Relaxed structures: WMo3Cu2Al10

One point defect at a time was put into WMo3Cu2Al10: Cu vacancy; Al-on-Mo antisite (next to 12 Al); W-on-Mo antisite (next to 12 Al). The perfect cell has 32 atoms. Its lattice was held, and the atoms relaxed.

WMo3Cu2Al10 (Cmmm), relaxed in r2SCAN:
{"group": "Cmmm", "cell": {"a": 7.513, "b": 16.441, "c": 3.755}, "sites": [["Al", "4i", 0, 0.1188, 0], ["Al", "4i", 0, 0.3806, 0], ["Al", "4j", 0, 0.2494, 0.5], ["Al", "8q", 0.2499, 0.381, 0.5], ["Cu", "4g", 0.2483, 0.5, 0], ["Mo", "2d", 0, 0, 0.5], ["Mo", "4e", 0.25, 0.25, 0], ["W", "2c", 0, 0.5, 0.5]]}

WMo3Cu2Al10 (Cmmm), relaxed in PBEsol:
{"group": "Cmmm", "cell": {"a": 7.493, "b": 16.435, "c": 3.744}, "sites": [["Al", "4i", 0, 0.1186, 0], ["Al", "4i", 0, 0.3806, 0], ["Al", "4j", 0, 0.2495, 0.5], ["Al", "8q", 0.25, 0.119, 0.5], ["Cu", "4g", 0.2482, 0.5, 0], ["Mo", "2d", 0, 0, 0.5], ["Mo", "4e", 0.25, 0.25, 0], ["W", "2c", 0, 0.5, 0.5]]}

WMo3Cu2Al10 (Cmmm), relaxed in r2SCAN+SOC:
{"group": "Cmmm", "cell": {"a": 7.514, "b": 16.436, "c": 3.755}, "sites": [["Al", "4i", 0, 0.1188, 0], ["Al", "4i", 0, 0.3806, 0], ["Al", "4j", 0, 0.2495, 0.5], ["Al", "8q", 0.2499, 0.3809, 0.5], ["Cu", "4g", 0.2482, 0.5, 0], ["Mo", "2d", 0, 0, 0.5], ["Mo", "4e", 0.25, 0.25, 0], ["W", "2c", 0, 0.5, 0.5]]}

A neutral Cu vacancy in WMo3Cu2Al10 (Cmmm), 32-atom cell, relaxed in r2SCAN:
{"group": "Amm2", "cell": {"a": 7.509, "b": 16.441, "c": 7.513}, "sites": [["Al", "4d", 0, 0.1179, 0.9989], ["Al", "4d", 0, 0.1183, 0.5016], ["Al", "4e", 0.5, 0.1186, 0.9995], ["Al", "4e", 0.5, 0.1193, 0.5004], ["Al", "8f", 0.2486, 0.1182, 0.7499], ["Al", "8f", 0.2497, 0.1189, 0.25], ["Al", "8f", 0.25, 0.2495, 0], ["Cu", "2a", 0, 0, 0.2517], ["Cu", "2b", 0.5, 0, 0.2515], ["Cu", "2b", 0.5, 0, 0.7483], ["Mo", "4c", 0.2492, 0, 0.9992], ["Mo", "4d", 0, 0.2496, 0.75], ["Mo", "4e", 0.5, 0.2499, 0.75], ["W", "4c", 0.2492, 0, 0.5007]]}

A neutral Cu vacancy in WMo3Cu2Al10 (Cmmm), 32-atom cell, relaxed in PBEsol:
{"group": "Amm2", "cell": {"a": 7.489, "b": 16.435, "c": 7.493}, "sites": [["Al", "4d", 0, 0.1176, 0.9987], ["Al", "4d", 0, 0.1182, 0.5018], ["Al", "4e", 0.5, 0.1184, 0.9994], ["Al", "4e", 0.5, 0.1192, 0.5005], ["Al", "8f", 0.2483, 0.1179, 0.75], ["Al", "8f", 0.2496, 0.1187, 0.2499], ["Al", "8f", 0.25, 0.2495, 0], ["Cu", "2a", 0, 0, 0.2517], ["Cu", "2b", 0.5, 0, 0.2516], ["Cu", "2b", 0.5, 0, 0.7482], ["Mo", "4c", 0.2491, 0, 0.999], ["Mo", "4d", 0, 0.2496, 0.75], ["Mo", "4e", 0.5, 0.25, 0.75], ["W", "4c", 0.2491, 0, 0.5009]]}

A neutral Cu vacancy in WMo3Cu2Al10 (Cmmm), 32-atom cell, relaxed in r2SCAN+SOC:
{"group": "Amm2", "cell": {"a": 7.51, "b": 16.436, "c": 7.514}, "sites": [["Al", "4d", 0, 0.1179, 0.9989], ["Al", "4d", 0, 0.1184, 0.5016], ["Al", "4e", 0.5, 0.1186, 0.9995], ["Al", "4e", 0.5, 0.1193, 0.5004], ["Al", "8f", 0.2486, 0.1182, 0.7499], ["Al", "8f", 0.2497, 0.1189, 0.25], ["Al", "8f", 0.25, 0.2495, 0], ["Cu", "2a", 0, 0, 0.2517], ["Cu", "2b", 0.5, 0, 0.2516], ["Cu", "2b", 0.5, 0, 0.7482], ["Mo", "4c", 0.2492, 0, 0.9992], ["Mo", "4d", 0, 0.2496, 0.75], ["Mo", "4e", 0.5, 0.2499, 0.75], ["W", "4c", 0.2492, 0, 0.5008]]}

A neutral Al-on-Mo antisite (next to 12 Al) in WMo3Cu2Al10 (Cmmm), 32-atom cell, relaxed in r2SCAN:
{"group": "P2/m", "cell": {"a": 7.513, "b": 7.509, "c": 9.038, "beta": 114.56}, "sites": [["Al", "1c", 0, 0, 0.5], ["Al", "2m", 0.1263, 0, 0.2365], ["Al", "2m", 0.3897, 0, 0.7619], ["Al", "2n", 0.1212, 0.5, 0.2389], ["Al", "2n", 0.3819, 0.5, 0.7601], ["Al", "4o", 0.1305, 0.2559, 0.7613], ["Al", "4o", 0.2518, 0.2523, 0.499], ["Al", "4o", 0.3694, 0.2526, 0.2388], ["Cu", "2m", 0.2456, 0, 0.9886], ["Cu", "2n", 0.2495, 0.5, 0.9939], ["Mo", "1f", 0, 0.5, 0.5], ["Mo", "1g", 0.5, 0, 0.5], ["Mo", "1h", 0.5, 0.5, 0.5], ["Mo", "2i", 0, 0.2513, 0], ["W", "2j", 0.5, 0.2499, 0]]}

A neutral Al-on-Mo antisite (next to 12 Al) in WMo3Cu2Al10 (Cmmm), 32-atom cell, relaxed in PBEsol:
{"group": "P2/m", "cell": {"a": 7.493, "b": 7.489, "c": 9.031, "beta": 114.51}, "sites": [["Al", "1g", 0.5, 0, 0.5], ["Al", "2m", 0.1085, 0, 0.2352], ["Al", "2m", 0.3715, 0, 0.7625], ["Al", "2n", 0.1174, 0.5, 0.2386], ["Al", "2n", 0.3782, 0.5, 0.7602], ["Al", "4o", 0.1308, 0.2531, 0.7617], ["Al", "4o", 0.247, 0.2524, 0.499], ["Al", "4o", 0.3687, 0.2562, 0.2382], ["Cu", "2m", 0.2575, 0, 0.0127], ["Cu", "2n", 0.2558, 0.5, 0.006], ["Mo", "1c", 0, 0, 0.5], ["Mo", "1f", 0, 0.5, 0.5], ["Mo", "1h", 0.5, 0.5, 0.5], ["Mo", "2i", 0, 0.2519, 0], ["W", "2j", 0.5, 0.25, 0]]}

A neutral Al-on-Mo antisite (next to 12 Al) in WMo3Cu2Al10 (Cmmm), 32-atom cell, relaxed in r2SCAN+SOC:
{"group": "P2/m", "cell": {"a": 7.514, "b": 7.51, "c": 9.036, "beta": 114.57}, "sites": [["Al", "1c", 0, 0, 0.5], ["Al", "2m", 0.1263, 0, 0.2365], ["Al", "2m", 0.3896, 0, 0.7618], ["Al", "2n", 0.1212, 0.5, 0.2389], ["Al", "2n", 0.3819, 0.5, 0.7601], ["Al", "4o", 0.1304, 0.2559, 0.7612], ["Al", "4o", 0.2518, 0.2522, 0.499], ["Al", "4o", 0.3694, 0.2526, 0.2388], ["Cu", "2m", 0.2457, 0, 0.9885], ["Cu", "2n", 0.2496, 0.5, 0.9939], ["Mo", "1f", 0, 0.5, 0.5], ["Mo", "1g", 0.5, 0, 0.5], ["Mo", "1h", 0.5, 0.5, 0.5], ["Mo", "2i", 0, 0.2513, 0], ["W", "2j", 0.5, 0.2499, 0]]}

A neutral W-on-Mo antisite (next to 12 Al) in WMo3Cu2Al10 (Cmmm), 32-atom cell, relaxed in r2SCAN:
{"group": "P2/m", "cell": {"a": 7.513, "b": 7.509, "c": 9.038, "beta": 114.56}, "sites": [["Al", "2m", 0.1188, 0, 0.238], ["Al", "2m", 0.3802, 0, 0.7609], ["Al", "2n", 0.1185, 0.5, 0.2374], ["Al", "2n", 0.3805, 0.5, 0.7614], ["Al", "4o", 0.1308, 0.2498, 0.7615], ["Al", "4o", 0.25, 0.2506, 0.4989], ["Al", "4o", 0.3691, 0.2498, 0.238], ["Cu", "2m", 0.2515, 0, 0.9995], ["Cu", "2n", 0.2522, 0.5, 0.0008], ["Mo", "1f", 0, 0.5, 0.5], ["Mo", "1g", 0.5, 0, 0.5], ["Mo", "1h", 0.5, 0.5, 0.5], ["Mo", "2i", 0, 0.2499, 0], ["W", "1c", 0, 0, 0.5], ["W", "2j", 0.5, 0.2499, 0]]}

A neutral W-on-Mo antisite (next to 12 Al) in WMo3Cu2Al10 (Cmmm), 32-atom cell, relaxed in PBEsol:
{"group": "P2/m", "cell": {"a": 7.493, "b": 7.489, "c": 9.031, "beta": 114.51}, "sites": [["Al", "2m", 0.1189, 0, 0.2376], ["Al", "2m", 0.3806, 0, 0.7609], ["Al", "2n", 0.1188, 0.5, 0.2371], ["Al", "2n", 0.3809, 0.5, 0.7614], ["Al", "4o", 0.131, 0.2498, 0.7622], ["Al", "4o", 0.2488, 0.2507, 0.4989], ["Al", "4o", 0.3691, 0.2499, 0.2383], ["Cu", "2m", 0.2521, 0, 0.0006], ["Cu", "2n", 0.2514, 0.5, 0.9991], ["Mo", "1c", 0, 0, 0.5], ["Mo", "1f", 0, 0.5, 0.5], ["Mo", "1h", 0.5, 0.5, 0.5], ["Mo", "2i", 0, 0.25, 0], ["W", "1g", 0.5, 0, 0.5], ["W", "2j", 0.5, 0.25, 0]]}

A neutral W-on-Mo antisite (next to 12 Al) in WMo3Cu2Al10 (Cmmm), 32-atom cell, relaxed in r2SCAN+SOC:
{"group": "P2/m", "cell": {"a": 7.514, "b": 7.51, "c": 9.036, "beta": 114.57}, "sites": [["Al", "2m", 0.1188, 0, 0.238], ["Al", "2m", 0.3802, 0, 0.7608], ["Al", "2n", 0.1185, 0.5, 0.2374], ["Al", "2n", 0.3804, 0.5, 0.7614], ["Al", "4o", 0.1308, 0.2498, 0.7614], ["Al", "4o", 0.25, 0.2506, 0.4989], ["Al", "4o", 0.3691, 0.2498, 0.238], ["Cu", "2m", 0.2516, 0, 0.9994], ["Cu", "2n", 0.2523, 0.5, 0.0008], ["Mo", "1f", 0, 0.5, 0.5], ["Mo", "1g", 0.5, 0, 0.5], ["Mo", "1h", 0.5, 0.5, 0.5], ["Mo", "2i", 0, 0.2499, 0], ["W", "1c", 0, 0, 0.5], ["W", "2j", 0.5, 0.2499, 0]]}
